Relaxed structures: W2MoSi6

The amount of Nb in W2MoSi6 was varied, by putting it in place of one W atom in cells of 36 and 18 atoms. In each cell the atoms and the lattice relaxed.

Nb substituting for W in W2MoSi6 (C222), 12.5% Nb, relaxed in PBE (GPAW):
36
Lattice="-4.6351 -0.0031 -6.6136 4.6351 0.0031 -6.6136 4.6297 -8.0433 0" pbc="T T T"
Si 3.486 -7.393 -11.035
Si 3.451 -4.674 -11.026
Si 1.174 -3.367 -11.028
Si 1.139 -0.66 -11.019
Si 5.765 -7.397 -8.81
W 3.459 -6.033 -8.814
Si 1.169 -4.68 -8.812
Si 3.452 -3.367 -8.814
W 1.153 -2.022 -8.816
Si -1.142 -0.66 -8.812
Si -0.009 -6.741 -6.618
Si 4.629 -6.734 -6.616
Si 2.318 -5.327 -6.618
Si 6.951 -5.328 -6.616
Mo -0.009 -4.01 -6.613
Mo 4.642 -4.011 -6.623
Si -2.316 -2.708 -6.611
Si 2.317 -2.709 -6.613
Si -0.005 -1.316 -6.611
Si 4.633 -1.309 -6.613
Mo -2.311 -0.015 -6.613
Mo 2.308 -0.007 -6.623
Si 3.493 -7.391 -4.413
Nb 1.155 -6.034 -4.407
W 5.79 -6.031 -4.414
Si 3.458 -4.672 -4.422
Si 1.176 -3.362 -4.406
W -1.16 -2.012 -4.4
W 3.475 -2.009 -4.41
Si 1.141 -0.654 -4.415
Si 5.775 -7.385 -2.199
W 3.485 -6.032 -2.201
Si 1.179 -4.668 -2.197
Si 3.457 -3.361 -2.199
W 1.162 -1.999 -2.202
Si -1.137 -0.655 -2.2

Nb substituting for W in W2MoSi6 (C222), 25% Nb, relaxed in PBE (GPAW):
18
Lattice="-4.6529 -0.0055 0 -2.3216 4.037 0 0 0 -13.204" pbc="T T T"
Si -1.141 0.656 -11.006
Nb -3.487 2.016 -11.004
Si -5.834 3.375 -11.006
Si -3.509 0.647 -8.793
W -1.161 2.018 -8.767
Si -3.466 3.385 -8.793
Mo -2.326 -0.003 -6.584
Si -4.645 1.307 -6.601
Si -2.329 2.725 -6.601
Si -1.142 0.656 -4.406
W -3.487 2.016 -4.401
Si -5.833 3.376 -4.406
Si -3.512 0.657 -2.197
W -1.161 2.018 -2.218
Si -3.462 3.374 -2.197
Mo -2.326 -0.003 -0.037
Si -4.659 1.304 -0.006
Si -2.316 2.727 -0.006
